Relaxed structures: PbSiGe2

A uniaxial stress strained PbSiGe2 along [1-100]. Positive strain is tensile. Indices refer to the conventional cell of the ordered crystal (R3m). On the cubic axes of the simpler crystal in which Si and Pb aren't told apart, [1-100] is of the type <211>. The atoms and the rest of the lattice relaxed, so that the only stress is the imposed one.

PbSiGe2 (R3m), relaxed in PBEsol (VASP):
{"group": "R3m", "cell": {"a": 4.162, "c": 20.804}, "sites": [["Ge", "3a", 0, 0, 0.1148], ["Ge", "3a", 0, 0, 0.6332], ["Pb", "3a", 0, 0, 0.5017], ["Si", "3a", 0, 0, 0.0003]]}

PbSiGe2 (R3m), -1% uniaxial strain along [1-100], relaxed in PBEsol (VASP):
{"group": "Cm", "cell": {"a": 7.137, "b": 4.177, "c": 7.337, "beta": 108.72}, "sites": [["Ge", "2a", 0.1138, 0, 0.3438], ["Ge", "2a", 0.1327, 0.5, 0.8995], ["Pb", "2a", 0.0028, 0.5, 0.5058], ["Si", "2a", 0.0007, 0, 0.0009]]}

PbSiGe2 (R3m), -2% uniaxial strain along [1-100], relaxed in PBEsol (VASP):
{"group": "Cm", "cell": {"a": 7.065, "b": 4.193, "c": 7.333, "beta": 108.32}, "sites": [["Ge", "2a", 0.1129, 0, 0.3432], ["Ge", "2a", 0.1321, 0.5, 0.8994], ["Pb", "2a", 0.0041, 0.5, 0.5064], ["Si", "2a", 0.001, 0, 0.001]]}

PbSiGe2 (R3m), -3% uniaxial strain along [1-100], relaxed in PBEsol (VASP):
{"group": "Cm", "cell": {"a": 6.993, "b": 4.209, "c": 7.33, "beta": 107.9}, "sites": [["Ge", "2a", 0.1118, 0, 0.3424], ["Ge", "2a", 0.1315, 0.5, 0.8994], ["Pb", "2a", 0.0053, 0.5, 0.5071], ["Si", "2a", 0.0015, 0, 0.0011]]}

PbSiGe2 (R3m), -3% uniaxial strain along [1-100], other dimensions held, relaxed in PBEsol (VASP):
{"group": "Cm", "cell": {"a": 6.993, "b": 4.162, "c": 7.316, "beta": 108.58}, "sites": [["Ge", "2a", 0.1126, 0, 0.3424], ["Ge", "2a", 0.1309, 0.5, 0.8994], ["Pb", "2a", 0.0059, 0.5, 0.5076], ["Si", "2a", 0.0006, 0, 0.0007]]}
